Relaxed structures: NaNbO3

The amount of N in NaNbO3 was varied, by putting it in place of one O atom in cells of 20 and 10 atoms. In each cell the atoms and the lattice relaxed.

N substituting for O in NaNbO3 (R3c), 8.33% N, spin-polarized, relaxed in PBEsol (Quantum ESPRESSO):
20
Lattice="2.7646 4.7945 -0.013 2.7498 -4.7859 -0.0083 0.0308 -3.1891 -9.1516" pbc="T T T"
Nb 5.511 -3.212 -9.16
O 1.273 -4.291 -7.964
Na 2.797 -1.628 -8.027
O 3.131 -6.429 -7.784
O 4.036 -3.736 -7.798
Nb 2.763 -4.827 -6.866
Na 2.721 1.588 -5.805
O 2.381 -3.144 -5.636
O 4.258 -1.008 -5.631
O 1.478 -0.465 -5.468
Nb 2.728 -1.614 -4.593
Na 2.793 -4.837 -3.511
O 4.103 -2.691 -3.459
O 3.2 -0.02 -3.27
O 1.401 -2.097 -3.186
Nb 2.794 1.558 -2.331
Na 2.752 -1.631 -1.226
O 2.429 3.284 -1.126
N 1.477 0.673 -1.046
O 4.194 1.129 -0.879

N substituting for O in NaNbO3 (R3c), 16.7% N, spin-polarized, relaxed in PBEsol (Quantum ESPRESSO):
10
Lattice="2.8036 4.8341 -0.0349 2.7482 -4.8022 -0.0004 -2.7558 -1.6061 -4.5361" pbc="T T T"
Nb 2.722 -1.611 -4.558
O 1.441 2.146 -3.548
Na 0.033 -0.058 -3.401
O 0.373 -4.875 -3.174
O 1.441 -2.188 -3.14
Nb 2.799 1.58 -2.316
Na 2.721 -1.637 -1.175
O 2.443 3.339 -1.184
N 1.428 0.752 -1.081
O 4.177 1.142 -0.846
